Relaxed structures: Ti5Pt4NiGe5

One point defect at a time was put into Ti5Pt4NiGe5: Ti vacancy (site 3 of 5); Ni-on-Ge antisite (site 1 of 5); Ge vacancy (site 2 of 5). The perfect cell has 45 atoms. Its lattice was held, and the atoms relaxed.

Ti5Pt4NiGe5 (Cm), relaxed in r2SCAN:
{"group": "Cm", "cell": {"a": 7.21, "b": 4.163, "c": 17.177, "beta": 98.04}, "sites": [["Ge", "2a", 0.0012, 0.5, 0.5034], ["Ge", "2a", 0.1001, 0, 0.2999], ["Ge", "2a", 0.1988, 0.5, 0.0964], ["Ge", "2a", 0.2977, 0, 0.8932], ["Ge", "2a", 0.403, 0.5, 0.7089], ["Ni", "2a", 0.4501, 0.5, 0.8504], ["Pt", "2a", 0.0517, 0.5, 0.6549], ["Pt", "2a", 0.1506, 0, 0.4516], ["Pt", "2a", 0.2494, 0.5, 0.2482], ["Pt", "2a", 0.3482, 0, 0.0449], ["Ti", "2a", 0.1019, 0.5, 0.8061], ["Ti", "2a", 0.2011, 0, 0.6034], ["Ti", "2a", 0.3, 0.5, 0.4], ["Ti", "2a", 0.3988, 0, 0.1965], ["Ti", "2a", 0.4974, 0.5, 0.9923]]}

Ti5Pt4NiGe5 (Cm), relaxed in PBEsol:
{"group": "Cm", "cell": {"a": 7.176, "b": 4.143, "c": 17.097, "beta": 98.04}, "sites": [["Ge", "2a", 0.0012, 0.5, 0.5035], ["Ge", "2a", 0.1001, 0, 0.3], ["Ge", "2a", 0.1987, 0.5, 0.0964], ["Ge", "2a", 0.2976, 0, 0.893], ["Ge", "2a", 0.4031, 0.5, 0.709], ["Ni", "2a", 0.4501, 0.5, 0.8505], ["Pt", "2a", 0.0517, 0.5, 0.655], ["Pt", "2a", 0.1506, 0, 0.4517], ["Pt", "2a", 0.2495, 0.5, 0.2481], ["Pt", "2a", 0.3481, 0, 0.0447], ["Ti", "2a", 0.102, 0.5, 0.8063], ["Ti", "2a", 0.2012, 0, 0.6034], ["Ti", "2a", 0.3, 0.5, 0.3999], ["Ti", "2a", 0.3988, 0, 0.1964], ["Ti", "2a", 0.4973, 0.5, 0.9922]]}

Ti5Pt4NiGe5 (Cm), relaxed in r2SCAN+rVV10:
{"group": "Cm", "cell": {"a": 7.19, "b": 4.151, "c": 17.129, "beta": 98.04}, "sites": [["Ge", "2a", 0.0012, 0.5, 0.5034], ["Ge", "2a", 0.1001, 0, 0.3], ["Ge", "2a", 0.1988, 0.5, 0.0964], ["Ge", "2a", 0.2977, 0, 0.8931], ["Ge", "2a", 0.403, 0.5, 0.7089], ["Ni", "2a", 0.4501, 0.5, 0.8505], ["Pt", "2a", 0.0517, 0.5, 0.6549], ["Pt", "2a", 0.1506, 0, 0.4517], ["Pt", "2a", 0.2494, 0.5, 0.2481], ["Pt", "2a", 0.3482, 0, 0.0448], ["Ti", "2a", 0.102, 0.5, 0.8062], ["Ti", "2a", 0.2012, 0, 0.6034], ["Ti", "2a", 0.3, 0.5, 0.3999], ["Ti", "2a", 0.3988, 0, 0.1965], ["Ti", "2a", 0.4973, 0.5, 0.9922]]}

A neutral Ti vacancy (site 3 of 5) in Ti5Pt4NiGe5 (Cm), 45-atom cell, spin-polarized, relaxed in r2SCAN:
44
Lattice="-6.2444 3.6052 0 6.2444 3.6052 0 -2.0815 -1.2017 -17.0077" pbc="T T T"
Pt -2.081 1.203 -16.241
Pt 2.081 1.201 -16.247
Pt 0.002 4.807 -16.241
Ge -0.001 -0.001 -15.362
Ge -2.082 3.608 -15.362
Ge 2.083 3.604 -15.362
Ti -2.081 1.21 -13.652
Ti 2.075 1.198 -13.656
Ti 0.007 4.803 -13.652
Pt -0.008 -0.005 -12.78
Pt -2.082 3.615 -12.78
Pt 2.089 3.6 -12.78
Ge -4.163 2.403 -11.9
Ge -0.001 2.403 -11.9
Ge 4.163 2.403 -11.895
Ti 0.002 0.001 -10.179
Ti -2.081 3.604 -10.179
Ti 2.08 3.606 -10.179
Pt -4.163 2.404 -9.328
Pt 0 2.404 -9.328
Pt 4.164 2.404 -9.317
Ge -2.081 1.178 -8.442
Ge 2.103 1.214 -8.441
Ge -0.021 4.819 -8.442
Ti -4.164 2.404 -6.786
Ti 0 2.403 -6.786
Pt -2.083 1.15 -5.881
Pt 2.125 1.227 -5.88
Pt -0.046 4.832 -5.881
Ge 0.018 0.01 -4.969
Ge -2.082 3.583 -4.97
Ge 2.062 3.616 -4.97
Ti -2.081 1.18 -3.296
Ti 2.101 1.213 -3.296
Ti -0.018 4.818 -3.296
Ni 0.011 0.006 -2.559
Ni -2.081 3.592 -2.559
Ni 2.07 3.612 -2.559
Ge -4.163 2.404 -1.819
Ge 0 2.404 -1.819
Ge 4.163 2.403 -1.816
Ti 0.004 0.002 -0.131
Ti -2.081 3.602 -0.13
Ti 2.079 3.608 -0.13

A neutral Ti vacancy (site 3 of 5) in Ti5Pt4NiGe5 (Cm), 45-atom cell, spin-polarized, relaxed in PBEsol (doubtful):
44
Lattice="-6.2148 3.5881 0 6.2148 3.5881 0 -2.0716 -1.196 -16.9293" pbc="T T T"
Pt -2.072 1.197 -16.169
Pt 2.07 1.195 -16.175
Pt 0.001 4.784 -16.169
Ge -0.002 -0.001 -15.292
Ge -2.073 3.591 -15.292
Ge 2.073 3.586 -15.292
Ti -2.07 1.205 -13.59
Ti 2.066 1.193 -13.593
Ti 0.009 4.781 -13.59
Pt -0.006 -0.004 -12.721
Pt -2.071 3.599 -12.721
Pt 2.082 3.583 -12.721
Ge -4.142 2.393 -11.845
Ge 0.001 2.393 -11.845
Ge 4.145 2.393 -11.836
Ti 0.006 0.003 -10.131
Ti -2.068 3.591 -10.13
Ti 2.076 3.59 -10.13
Pt -4.14 2.395 -9.288
Pt 0.004 2.393 -9.288
Pt 4.149 2.396 -9.26
Ge -2.07 1.182 -8.4
Ge 2.093 1.209 -8.395
Ge -0.012 4.793 -8.4
Ti -4.146 2.393 -6.747
Ti 0 2.39 -6.747
Pt -2.074 1.136 -5.857
Pt 2.114 1.221 -5.85
Pt -0.053 4.812 -5.857
Ge -2.074 3.569 -4.95
Ge 2.053 3.595 -4.95
Ge 0.012 0.007 -4.947
Ti -2.074 1.173 -3.28
Ti 2.087 1.205 -3.277
Ti -0.021 4.794 -3.28
Ni 0.01 0.006 -2.545
Ni -2.074 3.572 -2.547
Ni 2.056 3.595 -2.547
Ge -4.146 2.39 -1.815
Ge -0.003 2.391 -1.815
Ge 4.141 2.391 -1.813
Ti 0.003 0.002 -0.133
Ti -2.072 3.584 -0.133
Ti 2.068 3.59 -0.133

A neutral Ti vacancy (site 3 of 5) in Ti5Pt4NiGe5 (Cm), 45-atom cell, spin-polarized, relaxed in r2SCAN+rVV10:
44
Lattice="-6.2265 3.5949 0 6.2265 3.5949 0 -2.0755 -1.1983 -16.961" pbc="T T T"
Pt -2.075 1.2 -16.197
Pt 2.075 1.198 -16.203
Pt 0.002 4.793 -16.197
Ge -0.001 -0.001 -15.319
Ge -2.076 3.597 -15.32
Ge 2.078 3.593 -15.32
Ti -2.076 1.206 -13.615
Ti 2.068 1.194 -13.619
Ti 0.006 4.789 -13.615
Pt -0.008 -0.005 -12.744
Pt -2.077 3.604 -12.744
Pt 2.083 3.589 -12.744
Ge -4.152 2.396 -11.866
Ge -0.001 2.396 -11.866
Ge 4.15 2.396 -11.858
Ti 0.001 0.001 -10.15
Ti -2.076 3.593 -10.15
Ti 2.074 3.596 -10.15
Pt -4.151 2.397 -9.302
Pt 0 2.396 -9.302
Pt 4.151 2.396 -9.286
Ge -2.076 1.173 -8.417
Ge 2.096 1.21 -8.417
Ge -0.022 4.805 -8.417
Ti -4.151 2.396 -6.765
Ti 0 2.397 -6.765
Pt -2.076 1.138 -5.866
Pt 2.128 1.228 -5.866
Pt -0.053 4.823 -5.866
Ge 0.022 0.013 -4.957
Ge -2.076 3.568 -4.957
Ge 2.052 3.608 -4.957
Ti -2.074 1.176 -3.287
Ti 2.096 1.21 -3.287
Ti -0.019 4.805 -3.287
Ni 0.012 0.007 -2.552
Ni -2.075 3.582 -2.552
Ni 2.065 3.602 -2.552
Ge -4.15 2.397 -1.815
Ge 0.001 2.397 -1.815
Ge 4.151 2.397 -1.812
Ti 0.004 0.002 -0.132
Ti -2.075 3.591 -0.132
Ti 2.073 3.597 -0.132

A neutral Ni-on-Ge antisite (site 1 of 5) in Ti5Pt4NiGe5 (Cm), 45-atom cell, relaxed in r2SCAN:
45
Lattice="-6.2444 3.6052 0 6.2444 3.6052 0 -2.0815 -1.2017 -17.0077" pbc="T T T"
Pt 2.082 1.202 -16.285
Pt -2.081 1.202 -16.241
Pt 0.001 4.807 -16.241
Ge -0.006 -0.004 -15.388
Ge -2.075 3.601 -15.388
Ge 2.081 3.613 -15.388
Ti -2.081 1.202 -13.67
Ti 2.082 1.202 -13.72
Ti 0 4.807 -13.67
Pt 0.007 0.004 -12.797
Pt -2.088 3.609 -12.797
Pt 2.082 3.597 -12.797
Ge -4.163 2.402 -11.91
Ge -0.001 2.404 -11.91
Ge 4.163 2.404 -11.911
Ti 0 0 -10.206
Ti -2.082 3.607 -10.206
Ti 2.083 3.604 -10.206
Pt -4.163 2.403 -9.325
Pt 0 2.404 -9.325
Pt 4.163 2.404 -9.323
Ge -2.082 1.206 -8.437
Ge 2.078 1.2 -8.437
Ge 0.003 4.805 -8.437
Ti -4.163 2.404 -6.726
Ti 0 2.404 -6.726
Ti 4.163 2.403 -6.729
Pt -2.082 1.194 -5.858
Pt 2.088 1.205 -5.858
Pt -0.007 4.81 -5.858
Ge 0.003 0.002 -4.933
Ge -2.082 3.6 -4.932
Ge 2.076 3.607 -4.932
Ti -2.081 1.119 -3.232
Ti 2.153 1.243 -3.232
Ti -0.072 4.848 -3.232
Ni 0.066 0.038 -2.542
Ni -2.082 3.528 -2.542
Ni 2.015 3.644 -2.542
Ni 4.162 2.403 -1.91
Ge -4.163 2.404 -1.812
Ge 0 2.403 -1.812
Ti 0.014 0.008 -0.165
Ti -2.081 3.59 -0.165
Ti 2.069 3.614 -0.165

A neutral Ni-on-Ge antisite (site 1 of 5) in Ti5Pt4NiGe5 (Cm), 45-atom cell, relaxed in PBEsol:
45
Lattice="-6.2148 3.5881 0 6.2148 3.5881 0 -2.0716 -1.196 -16.9293" pbc="T T T"
Pt -2.071 1.196 -16.169
Pt 2.072 1.196 -16.216
Pt 0.001 4.784 -16.169
Ge -0.005 -0.003 -15.315
Ge -2.067 3.585 -15.315
Ge 2.071 3.594 -15.315
Ti 2.072 1.196 -13.658
Ti -2.071 1.196 -13.609
Ti 0 4.785 -13.609
Pt 0.007 0.004 -12.738
Pt -2.078 3.592 -12.739
Pt 2.072 3.58 -12.739
Ge -4.144 2.391 -11.852
Ge -0.002 2.392 -11.852
Ge 4.144 2.392 -11.853
Ti 0 0 -10.159
Ti -2.072 3.59 -10.159
Ti 2.073 3.587 -10.159
Pt -4.143 2.392 -9.28
Pt 0 2.392 -9.28
Pt 4.144 2.392 -9.278
Ge -2.072 1.2 -8.395
Ge 2.068 1.194 -8.394
Ge 0.003 4.782 -8.395
Ti -4.143 2.392 -6.694
Ti 0 2.392 -6.694
Ti 4.143 2.392 -6.696
Pt -2.072 1.188 -5.827
Pt 2.078 1.2 -5.827
Pt -0.007 4.788 -5.827
Ge 0.004 0.003 -4.911
Ge -2.072 3.582 -4.911
Ge 2.066 3.591 -4.911
Ti -2.071 1.104 -3.212
Ti 2.151 1.242 -3.212
Ti -0.08 4.83 -3.212
Ni 0.073 0.042 -2.533
Ni -2.072 3.503 -2.533
Ni 1.997 3.631 -2.533
Ni 4.142 2.392 -1.904
Ge -4.144 2.392 -1.808
Ge 0 2.391 -1.808
Ti 0.014 0.008 -0.17
Ti -2.071 3.573 -0.17
Ti 2.059 3.596 -0.17

A neutral Ni-on-Ge antisite (site 1 of 5) in Ti5Pt4NiGe5 (Cm), 45-atom cell, relaxed in r2SCAN+rVV10:
45
Lattice="-6.2265 3.5949 0 6.2265 3.5949 0 -2.0755 -1.1983 -16.961" pbc="T T T"
Pt -2.075 1.199 -16.197
Pt 2.076 1.198 -16.243
Pt 0.001 4.793 -16.197
Ge -0.006 -0.003 -15.345
Ge -2.069 3.591 -15.346
Ge 2.075 3.602 -15.346
Ti 2.076 1.198 -13.683
Ti -2.075 1.198 -13.634
Ti 0 4.794 -13.634
Pt 0.007 0.004 -12.762
Pt -2.083 3.599 -12.763
Pt 2.076 3.587 -12.763
Ge -4.151 2.395 -11.876
Ge -0.001 2.397 -11.876
Ge 4.152 2.397 -11.877
Ti 0 0 -10.178
Ti -2.076 3.597 -10.179
Ti 2.077 3.594 -10.179
Pt -4.151 2.397 -9.299
Pt 0 2.397 -9.299
Pt 4.151 2.397 -9.297
Ge -2.076 1.202 -8.413
Ge 2.072 1.196 -8.412
Ge 0.003 4.791 -8.413
Ti -4.151 2.397 -6.708
Ti 0 2.397 -6.708
Ti 4.151 2.397 -6.71
Pt -2.076 1.191 -5.84
Pt 2.082 1.202 -5.841
Pt -0.007 4.797 -5.84
Ge 0.004 0.002 -4.919
Ge -2.076 3.589 -4.919
Ge 2.07 3.597 -4.919
Ti -2.075 1.115 -3.221
Ti 2.148 1.24 -3.221
Ti -0.072 4.835 -3.221
Ni 0.066 0.038 -2.535
Ni -2.076 3.518 -2.535
Ni 2.009 3.633 -2.535
Ni 4.15 2.396 -1.904
Ge -4.152 2.397 -1.808
Ge 0 2.396 -1.808
Ti 0.014 0.008 -0.166
Ti -2.075 3.58 -0.167
Ti 2.063 3.603 -0.167

A neutral Ge vacancy (site 2 of 5) in Ti5Pt4NiGe5 (Cm), 45-atom cell, spin-polarized, relaxed in r2SCAN:
44
Lattice="-6.2444 3.6052 0 6.2444 3.6052 0 -2.0815 -1.2017 -17.0077" pbc="T T T"
Pt -2.087 1.206 -16.257
Pt -4.162 4.8 -16.257
Pt 0.007 4.811 -16.256
Ge 0 0 -15.377
Ge -2.081 3.605 -15.376
Ge 2.082 3.605 -15.377
Ti -2.082 1.202 -13.676
Ti -4.163 4.806 -13.676
Ti 0.001 4.807 -13.675
Pt 0 0 -12.792
Pt -2.082 3.605 -12.79
Pt 2.081 3.605 -12.792
Ge -4.165 2.402 -11.906
Ge 0.001 2.402 -11.907
Ge 4.162 2.405 -11.907
Ti 0 0 -10.204
Ti -2.081 3.605 -10.205
Ti 2.082 3.605 -10.204
Pt -4.17 2.4 -9.323
Pt 0.007 2.4 -9.322
Pt 4.163 2.411 -9.322
Ge -2.082 1.225 -8.444
Ge -4.143 4.795 -8.444
Ge -0.02 4.795 -8.443
Ti -4.195 2.385 -6.728
Ti 0.031 2.385 -6.727
Ti 4.163 2.44 -6.727
Pt -2.083 1.206 -5.859
Pt -4.16 4.804 -5.859
Pt -0.004 4.804 -5.859
Ge -0.001 0 -4.91
Ge 2.081 3.605 -4.91
Ti -2.081 1.164 -3.289
Ti 2.049 1.221 -3.289
Ti 0.034 4.826 -3.289
Ni 0 0 -2.529
Ni -2.081 3.605 -2.546
Ni 2.082 3.605 -2.529
Ge -4.163 2.403 -1.839
Ge 0.001 2.403 -1.84
Ge 4.163 2.405 -1.84
Ti -2.081 3.605 -0.195
Ti 0 0 -0.136
Ti 2.082 3.605 -0.136

A neutral Ge vacancy (site 2 of 5) in Ti5Pt4NiGe5 (Cm), 45-atom cell, spin-polarized, relaxed in PBEsol (doubtful):
44
Lattice="-6.2148 3.5881 0 6.2148 3.5881 0 -2.0716 -1.196 -16.9293" pbc="T T T"
Pt -2.08 1.2 -16.185
Pt -4.144 4.775 -16.185
Pt 0.007 4.788 -16.184
Ge -0.001 0 -15.307
Ge -2.072 3.588 -15.305
Ge 2.071 3.587 -15.307
Ti -2.073 1.197 -13.614
Ti -4.143 4.783 -13.614
Ti 0 4.784 -13.614
Pt 0 0 -12.734
Pt -2.072 3.588 -12.731
Pt 2.071 3.588 -12.734
Ge 0.001 2.391 -11.851
Ge 4.143 2.394 -11.851
Ge -4.145 2.391 -11.85
Ti 0.002 0.001 -10.158
Ti -2.07 3.589 -10.159
Ti 2.074 3.589 -10.158
Pt -4.148 2.389 -9.278
Pt 0.01 2.389 -9.277
Pt 4.145 2.402 -9.277
Ge -2.07 1.223 -8.401
Ge -4.119 4.773 -8.401
Ge -0.02 4.772 -8.402
Ti -4.184 2.368 -6.697
Ti 0.046 2.368 -6.696
Ti 4.146 2.444 -6.696
Pt -2.07 1.213 -5.828
Pt -4.128 4.777 -5.828
Pt -0.012 4.777 -5.831
Ge -6.213 3.588 -4.884
Ge 2.072 3.589 -4.884
Ti -2.073 1.163 -3.268
Ti 2.042 1.212 -3.268
Ti 0.024 4.798 -3.273
Ni -2.076 3.585 -2.551
Ni -0.002 -0.002 -2.516
Ni 2.069 3.587 -2.516
Ge -4.151 2.388 -1.835
Ge 0.002 2.389 -1.834
Ge 4.141 2.395 -1.834
Ti -2.073 3.587 -0.201
Ti -0.001 -0.001 -0.135
Ti 2.071 3.588 -0.135

A neutral Ge vacancy (site 2 of 5) in Ti5Pt4NiGe5 (Cm), 45-atom cell, spin-polarized, relaxed in r2SCAN+rVV10:
44
Lattice="-6.2265 3.5949 0 6.2265 3.5949 0 -2.0755 -1.1983 -16.961" pbc="T T T"
Pt -2.08 1.203 -16.213
Pt -4.149 4.786 -16.213
Pt 0.009 4.798 -16.213
Ge 0.001 0.001 -15.335
Ge -2.074 3.596 -15.334
Ge 2.077 3.595 -15.335
Ti -2.076 1.199 -13.639
Ti -4.151 4.792 -13.639
Ti 0.001 4.794 -13.639
Pt -0.001 0 -12.757
Pt -2.076 3.595 -12.755
Pt 2.075 3.595 -12.757
Ge -4.153 2.395 -11.873
Ge 0 2.395 -11.873
Ge 4.15 2.398 -11.873
Ti -0.001 0 -10.176
Ti -2.077 3.594 -10.177
Ti 2.075 3.594 -10.176
Pt -4.16 2.391 -9.297
Pt 0.006 2.392 -9.296
Pt 4.15 2.404 -9.296
Ge -2.078 1.221 -8.419
Ge -4.133 4.78 -8.419
Ge -0.023 4.78 -8.417
Ti -4.19 2.374 -6.708
Ti 0.031 2.375 -6.707
Ti 4.148 2.434 -6.707
Pt -2.079 1.208 -5.842
Pt -4.145 4.785 -5.842
Pt -0.014 4.785 -5.837
Ge -0.003 -0.001 -4.896
Ge 2.073 3.593 -4.896
Ti -2.073 1.166 -3.281
Ti 2.049 1.216 -3.281
Ti 0.035 4.813 -3.275
Ni 0.003 0.002 -2.522
Ni -2.071 3.598 -2.549
Ni 2.079 3.596 -2.522
Ge -4.149 2.398 -1.835
Ge 0.005 2.397 -1.836
Ge 4.154 2.401 -1.836
Ti -2.073 3.596 -0.199
Ti 0.002 0.001 -0.137
Ti 2.077 3.596 -0.137
